Orthorhombic YNi5Sn from first principles

The starting structure is that of CeCu5Sn (Pnma), with Cu replaced by Ni, and Ce replaced by Y.

VASP relaxed the atoms and the lattice in PBE, with PBE PAW potentials (Ni_pv, Y_sv, Sn_d), a 520 eV cutoff, Gaussian smearing of 0.1 eV and 3×6×3 k-points along the computed cell's own vectors. The spins are collinear and spin–orbit coupling is left out, so no moment has an orbital part. An atom's moment is the part within a sphere round it, so the atoms' moments needn't add up to the cell's.

Computing times, on virtual CPUs of a shared server
Method | k-points | Work | Runs | Total CPU time
PBE (VASP) | 3×6×3 | 1 cell of 28 atoms, relaxed | 2 | 4.7 h
A total includes any relaxation, mostly from another method's geometry, and further runs for band edges, spin states, other properties or references, whose cells and meshes can differ.

The PBE formation energy is against the pure elements, each relaxed by the same method, and has no fitted corrections. In a test on known compounds, such values lay typically 0.05 eV per atom from measured enthalpies, and over 0.18 in one case of ten. It doesn't show whether the crystal is stable against other compounds.

The crystal is orthorhombic (Pnma). Its 28-atom cell in fractional coordinates:
a, b, c = 8.046, 4.858, 10.22 Å; α, β, γ = 90°, 90°, 90°
Ni 0.0662 0.4991 0.8092
Ni 0.0662 0.0009 0.8092
Ni 0.9338 0.9991 0.1908
Ni 0.3123 0.75 0.7434
Ni 0.6877 0.25 0.2566
Ni 0.9507 0.25 0.4001
Ni 0.5662 0.4991 0.6908
Ni 0.5839 0.25 0.4829
Ni 0.4338 0.9991 0.3092
Ni 0.5493 0.75 0.9001
Ni 0.4161 0.75 0.5171
Ni 0.0839 0.25 0.0171
Ni 0.9338 0.5009 0.1908
Ni 0.8123 0.75 0.7566
Ni 0.9161 0.75 0.9829
Ni 0.0493 0.75 0.5999
Ni 0.5662 0.0009 0.6908
Ni 0.4507 0.25 0.0999
Ni 0.1877 0.25 0.2434
Ni 0.4338 0.5009 0.3092
Y 0.7488 0.75 0.44
Y 0.2512 0.25 0.56
Y 0.2488 0.75 0.06
Y 0.7512 0.25 0.94
Sn 0.3591 0.25 0.8606
Sn 0.8591 0.25 0.6394
Sn 0.6409 0.75 0.1394
Sn 0.1409 0.75 0.3606

Spin moments in μB, in the same order of atoms:
PBE: 0.00 0.00 0.00 0.00 0.00 0.00 0.00 0.00 0.00 0.00 0.00 0.00 0.00 0.00 0.00 0.00 0.00 0.00 0.00 0.00 0.00 0.00 0.00 0.00 0.00 0.00 0.00 0.00

Property | Method and value
Net spin moment of the 28-atom cell | PBE gives 0.00 μB
Formation energy | PBE gives −0.372 eV/atom
Volume | PBE gives 14.27 Å³ per atom

In PBE the state given has no atom with a moment of 0.1 μB or more, and no gap or one of under 0.1 eV. Its spins started with sizes of 1.5 μB on Ni. The crystal was relaxed from a start with parallel spins. No antiparallel start was tried, and one might keep its moments. The relaxation kept the symmetry of the atoms and their starting spins. Any distortions of under 0.02 Å were then averaged out.